Relaxed structures: MgW

In strained MgW, one Mg atom in 18 was replaced by Ag or Cd. All runs used one cell of 36 atoms, in which the atoms and the lattice normal to the strained plane relaxed.

MgW (Cmmm), under -1% of biaxial strain in the (010) plane, relaxed in PBEsol:
{"group": "Cmmm", "cell": {"a": 3.321, "b": 4.256, "c": 4.651}, "sites": [["Mg", "2d", 0, 0, 0.5], ["W", "2b", 0, 0.5, 0]]}

Ag substituting for Mg in MgW (Cmmm), under -1% of biaxial strain in the (010) plane, 1 in 18, relaxed in PBEsol:
{"group": "Immm", "cell": {"a": 9.303, "b": 9.964, "c": 12.735}, "sites": [["Ag", "2a", 0, 0, 0], ["Mg", "2b", 0, 0.5, 0.5], ["Mg", "4g", 0, 0.335, 0], ["Mg", "4h", 0, 0.1666, 0.5], ["Mg", "4i", 0, 0, 0.333], ["Mg", "4j", 0, 0.5, 0.1675], ["Mg", "8l", 0, 0.1628, 0.1628], ["Mg", "8l", 0, 0.3312, 0.3324], ["W", "4f", 0.249, 0, 0.5], ["W", "8m", 0.2474, 0.5, 0.3323], ["W", "8n", 0.2496, 0.1665, 0], ["W", "16o", 0.2492, 0.3328, 0.1664]]}

Cd substituting for Mg in MgW (Cmmm), under -1% of biaxial strain in the (010) plane, 1 in 18, relaxed in PBEsol:
{"group": "Immm", "cell": {"a": 9.303, "b": 9.964, "c": 12.778}, "sites": [["Cd", "2a", 0, 0, 0], ["Mg", "2b", 0, 0.5, 0.5], ["Mg", "4g", 0, 0.3351, 0], ["Mg", "4h", 0, 0.166, 0.5], ["Mg", "4i", 0, 0, 0.3331], ["Mg", "4j", 0, 0.5, 0.1677], ["Mg", "8l", 0, 0.1666, 0.1663], ["Mg", "8l", 0, 0.3329, 0.3337], ["W", "4f", 0.2493, 0, 0.5], ["W", "8m", 0.249, 0.5, 0.3324], ["W", "8n", 0.2499, 0.3323, 0.5], ["W", "16o", 0.2496, 0.3332, 0.1666]]}
